Relaxed structures: LaRu2GeSi

Biaxial strain was applied to LaRu2GeSi in the (001) plane. Positive strain is tensile. The atoms and the rest of the lattice relaxed, so that the only stress is the imposed one.

LaRu2GeSi (I4mm), +0.75% biaxial strain in the (001) plane, relaxed in r2SCAN (VASP):
{"group": "I4mm", "cell": {"a": 4.298, "c": 10.0}, "sites": [["Ge", "2a", 0, 0, 0.6357], ["La", "2a", 0, 0, 0.0001], ["Ru", "4b", 0, 0.5, 0.2548], ["Si", "2a", 0, 0, 0.3567]]}

LaRu2GeSi (I4mm), +0.75% biaxial strain in the (001) plane, relaxed in PBEsol (GPAW):
{"group": "I4mm", "cell": {"a": 4.264, "c": 9.907}, "sites": [["Ge", "2a", 0, 0, 0.633], ["La", "2a", 0, 0, 0.0004], ["Ru", "4b", 0, 0.5, 0.2544], ["Si", "2a", 0, 0, 0.3597]]}

LaRu2GeSi (I4mm), +1.5% biaxial strain in the (001) plane, relaxed in r2SCAN (VASP):
{"group": "I4mm", "cell": {"a": 4.33, "c": 9.941}, "sites": [["Ge", "2a", 0, 0, 0.6364], ["La", "2a", 0, 0, 0.0001], ["Ru", "4b", 0, 0.5, 0.2547], ["Si", "2a", 0, 0, 0.3561]]}

LaRu2GeSi (I4mm), +1.5% biaxial strain in the (001) plane, relaxed in PBEsol (GPAW):
{"group": "I4mm", "cell": {"a": 4.296, "c": 9.845}, "sites": [["Ge", "2a", 0, 0, 0.6337], ["La", "2a", 0, 0, 0.0004], ["Ru", "4b", 0, 0.5, 0.2544], ["Si", "2a", 0, 0, 0.359]]}

LaRu2GeSi (I4mm), +2.25% biaxial strain in the (001) plane, relaxed in r2SCAN (VASP):
{"group": "I4mm", "cell": {"a": 4.362, "c": 9.884}, "sites": [["Ge", "2a", 0, 0, 0.637], ["La", "2a", 0, 0, 0.0001], ["Ru", "4b", 0, 0.5, 0.2547], ["Si", "2a", 0, 0, 0.3556]]}

LaRu2GeSi (I4mm), +2.25% biaxial strain in the (001) plane, relaxed in PBEsol (GPAW):
{"group": "I4mm", "cell": {"a": 4.328, "c": 9.786}, "sites": [["Ge", "2a", 0, 0, 0.6343], ["La", "2a", 0, 0, 0.0004], ["Ru", "4b", 0, 0.5, 0.2544], ["Si", "2a", 0, 0, 0.3584]]}

LaRu2GeSi (I4mm), +2.25% biaxial strain in the (001) plane, other dimensions held, relaxed in r2SCAN (VASP):
{"group": "I4mm", "cell": {"a": 4.362, "c": 10.066}, "sites": [["Ge", "2a", 0, 0, 0.6388], ["La", "2a", 0, 0, 0.9997], ["Ru", "4b", 0, 0.5, 0.2548], ["Si", "2a", 0, 0, 0.3539]]}

LaRu2GeSi (I4mm), +2.25% biaxial strain in the (001) plane, other dimensions held, relaxed in PBEsol (GPAW):
{"group": "I4mm", "cell": {"a": 4.328, "c": 9.972}, "sites": [["Ge", "2a", 0, 0, 0.6358], ["La", "2a", 0, 0, 0.0001], ["Ru", "4b", 0, 0.5, 0.2545], ["Si", "2a", 0, 0, 0.3571]]}
